Relaxed structures: LaB6

Films of LaB6 with (110) faces were cut to different thicknesses. Each has the bulk's composition, and bare surfaces. The in-plane lattice was held at the bulk's, and all atoms relaxed.

The (110) surface of LaB6 (Pm-3m), 5.8 Å film, relaxed in r2SCAN (VASP):
14
Lattice="4.1524 0 0 0 5.8724 0 0 0 17.6756" pbc="T T F"
B 2.076 0.859 6.515
B 2.076 5.014 6.515
La 0 2.936 7.241
B 0.828 0 7.365
B 3.324 0 7.365
B 2.076 0.842 8.287
B 2.076 5.031 8.287
B 2.076 2.094 9.389
B 2.076 3.778 9.389
B 0.828 2.936 10.311
B 3.324 2.936 10.311
La 0 0 10.435
B 2.076 2.077 11.161
B 2.076 3.795 11.161

The (110) surface of LaB6 (Pm-3m), 5.8 Å film, relaxed in LDA (CP2K):
14
Lattice="4.1023 0 0 0 5.8016 0 0 0 17.6756" pbc="T T F"
B 2.051 0.849 6.537
B 2.051 4.952 6.537
B 0.82 0 7.364
B 3.283 0 7.364
La 0 2.901 7.367
B 2.051 0.837 8.284
B 2.051 4.965 8.284
B 2.051 2.064 9.392
B 2.051 3.738 9.392
La 0 0 10.308
B 0.82 2.901 10.312
B 3.283 2.901 10.312
B 2.051 2.052 11.138
B 2.051 3.75 11.138

The (110) surface of LaB6 (Pm-3m), 8.8 Å film, relaxed in r2SCAN (VASP):
21
Lattice="4.1524 0 0 0 5.8724 0 0 0 20.5963" pbc="T T F"
B 2.076 0.864 6.505
B 2.076 5.009 6.505
La 0 2.936 7.24
B 0.829 0 7.336
B 3.323 0 7.336
B 2.076 0.85 8.278
B 2.076 5.022 8.278
B 2.076 2.063 9.419
B 2.076 3.809 9.419
La 0 0 10.298
B 0.833 2.936 10.298
B 3.32 2.936 10.298
B 2.076 2.063 11.177
B 2.076 3.809 11.177
B 2.076 0.85 12.319
B 2.076 5.022 12.319
B 0.829 0 13.26
B 3.323 0 13.26
La 0 2.936 13.356
B 2.076 0.864 14.091
B 2.076 5.009 14.091

The (110) surface of LaB6 (Pm-3m), 8.8 Å film, relaxed in LDA (CP2K):
21
Lattice="4.1023 0 0 0 5.8016 0 0 0 20.5963" pbc="T T F"
B 2.051 0.848 6.542
B 2.051 4.954 6.542
B 0.82 0 7.367
B 3.282 0 7.367
La 0 2.901 7.38
B 2.051 0.842 8.292
B 2.051 4.959 8.292
B 2.051 2.034 9.43
B 2.051 3.767 9.43
La 0 0 10.298
B 0.822 2.901 10.298
B 3.28 2.901 10.298
B 2.051 2.034 11.166
B 2.051 3.767 11.166
B 2.051 0.842 12.304
B 2.051 4.959 12.304
B 0.82 0 13.229
B 3.282 0 13.229
La 0 2.901 13.216
B 2.051 0.848 14.054
B 2.051 4.954 14.054

The (110) surface of LaB6 (Pm-3m), 11.7 Å film, relaxed in r2SCAN (VASP):
28
Lattice="4.1524 0 0 0 5.8724 0 0 0 23.5169" pbc="T T F"
B 2.076 0.867 6.497
B 2.076 5.005 6.497
La 0 2.936 7.202
B 0.831 0 7.331
B 3.321 0 7.331
B 2.076 0.85 8.27
B 2.076 5.022 8.27
B 2.076 2.062 9.41
B 2.076 3.81 9.41
La 0 0 10.273
B 0.832 2.936 10.283
B 3.321 2.936 10.283
B 2.076 2.056 11.169
B 2.076 3.816 11.169
B 2.076 0.88 12.348
B 2.076 4.992 12.348
B 0.832 0 13.234
B 3.321 0 13.234
La 0 2.936 13.244
B 2.076 0.874 14.107
B 2.076 4.999 14.107
B 2.076 2.086 15.247
B 2.076 3.787 15.247
B 0.831 2.936 16.186
B 3.321 2.936 16.186
La 0 0 16.315
B 2.076 2.069 17.02
B 2.076 3.803 17.02

The (110) surface of LaB6 (Pm-3m), 11.7 Å film, relaxed in LDA (CP2K):
28
Lattice="4.1023 0 0 0 5.8016 0 0 0 23.5169" pbc="T T F"
B 2.051 0.85 6.558
B 2.051 4.952 6.558
B 0.821 0 7.387
B 3.281 0 7.387
La 0 2.901 7.372
B 2.051 0.842 8.307
B 2.051 4.959 8.307
B 2.051 2.037 9.439
B 2.051 3.765 9.439
La 0 0 10.309
B 0.822 2.901 10.302
B 3.28 2.901 10.302
B 2.051 2.03 11.176
B 2.051 3.772 11.176
B 2.051 0.871 12.341
B 2.051 4.931 12.341
B 0.822 0 13.215
B 3.28 0 13.215
La 0 2.901 13.208
B 2.051 0.864 14.078
B 2.051 4.938 14.078
B 2.051 2.059 15.21
B 2.051 3.743 15.21
La 0 0 16.145
B 0.821 2.901 16.13
B 3.281 2.901 16.13
B 2.051 2.051 16.959
B 2.051 3.75 16.959
